Relaxed structures: Cd4SSeTe2

Films of Cd4SSeTe2 with (010) faces were cut to different thicknesses. Each has the bulk's composition, and bare surfaces. Indices refer to the conventional cell of the ordered crystal (Cm). On the hexagonal axes of the simpler crystal in which S and Se aren't told apart, (010) is of the type {11-20}. The in-plane lattice was held at the bulk's, and all atoms relaxed.

The (010) surface of Cd4SSeTe2 (Cm), 4.4 Å film, relaxed in PBEsol (VASP):
16
Lattice="7.6232 0.0015 0 -2.5526 14.4002 0 0 0 15.1947" pbc="T T F"
Te 1.068 6.218 6.096
Te 3.626 13.321 6.083
Se 3.62 2.559 6.305
S -1.478 9.763 6.603
Cd 3.989 0.159 7.232
Cd 1.448 3.695 7.169
Cd -1.103 7.419 7.324
Cd 4.034 10.872 7.306
Cd 0.173 0.219 7.87
Cd 5.31 3.672 7.889
Cd 2.712 7.359 7.963
Cd 0.172 10.895 8.025
S -0.201 2.563 8.592
Se 2.343 9.759 8.89
Te 4.902 6.121 9.112
Te -0.208 13.418 9.098

The (010) surface of Cd4SSeTe2 (Cm), 6.6 Å film, relaxed in PBEsol (VASP):
24
Lattice="7.6232 0.0015 0 -2.5526 14.4002 0 0 0 17.3895" pbc="T T F"
Te 1.268 6.27 6.18
Te 3.898 13.509 6.18
Se 3.745 2.711 6.41
S -1.342 9.882 6.524
Cd 4.039 0.199 6.877
Cd -1.091 7.463 6.893
Cd 1.406 3.648 7.037
Cd 4.066 10.883 7.007
Cd 7.372 0.008 8.695
S -0.181 2.593 8.695
Cd 4.939 3.333 8.695
Te 4.902 6.159 8.695
Cd 2.246 7.094 8.695
Se 2.372 9.782 8.695
Cd -0.217 10.55 8.695
Te -0.178 13.37 8.695
Cd 1.406 3.648 10.352
Cd 4.066 10.883 10.382
Cd 4.039 0.199 10.512
Cd -1.091 7.463 10.496
S -1.342 9.882 10.865
Se 3.745 2.711 10.979
Te 1.268 6.27 11.21
Te 3.898 13.509 11.209

The (010) surface of Cd4SSeTe2 (Cm), 8.8 Å film, relaxed in PBEsol (VASP):
32
Lattice="7.6232 0.0015 0 -2.5526 14.4002 0 0 0 19.5842" pbc="T T F"
Te 1.23 6.24 6.027
Te 3.837 13.479 6.036
Se 3.75 2.692 6.436
S -1.345 9.879 6.599
Cd 4.085 0.197 7.027
Cd -1.012 7.47 7.031
Cd 4.1 10.957 7.131
Cd 1.473 3.726 7.164
Cd 7.48 0.096 8.389
Cd 2.397 7.197 8.363
Cd 5.05 3.4 8.587
S -0.117 2.624 8.749
Cd -0.152 10.602 8.665
Te 4.977 6.216 8.847
Se 2.419 9.821 8.771
Te -0.143 13.417 8.853
Te 1.134 6.217 10.731
Te 3.7 13.416 10.737
Se 3.695 2.621 10.813
S -1.393 9.825 10.835
Cd 1.124 3.402 10.919
Cd 3.774 10.6 10.997
Cd 6.204 7.297 11.195
Cd 1.121 14.397 11.222
Cd 0.197 10.926 12.42
Cd 5.376 3.757 12.453
Cd 0.265 0.27 12.553
Cd 2.809 7.397 12.557
S -0.069 2.679 12.986
Se 2.473 9.892 13.148
Te 5.114 6.279 13.548
Te -0.046 13.44 13.557

The (010) surface of Cd4SSeTe2 (Cm), 11.0 Å film, relaxed in PBEsol (VASP):
40
Lattice="7.6232 0.0015 0 -2.5526 14.4002 0 0 0 21.7789" pbc="T T F"
Te 1.303 6.25 6.078
Te 3.924 13.51 6.072
Se 3.766 2.753 6.462
S -1.305 9.934 6.614
Cd 4.131 0.243 6.89
Cd -0.97 7.519 6.908
Cd 4.116 10.964 7.121
Cd 1.463 3.723 7.194
Cd 7.482 0.082 8.5
Cd 2.38 7.174 8.487
Cd 5.03 3.402 8.669
Te 4.993 6.216 8.653
Se 2.422 9.822 8.749
Cd -0.151 10.602 8.742
Te -0.114 13.41 8.651
S -0.13 2.624 8.782
Cd 3.731 0.036 10.889
Se 3.709 2.673 10.889
Cd 1.109 3.4 10.889
Te 1.197 6.233 10.889
Cd 6.233 7.318 10.889
S -1.362 9.855 10.889
Cd 3.797 10.612 10.889
Te 3.796 13.454 10.889
S -0.13 2.624 12.997
Se 2.422 9.822 13.03
Cd -0.151 10.602 13.037
Cd 5.03 3.402 13.11
Te 4.993 6.216 13.126
Te -0.114 13.41 13.128
Cd 7.482 0.082 13.279
Cd 2.38 7.174 13.292
Cd 1.463 3.723 14.585
Cd 4.116 10.964 14.658
Cd 4.131 0.243 14.888
Cd -0.97 7.519 14.871
S -1.305 9.934 15.165
Se 3.766 2.753 15.317
Te 1.303 6.25 15.701
Te 3.924 13.51 15.707
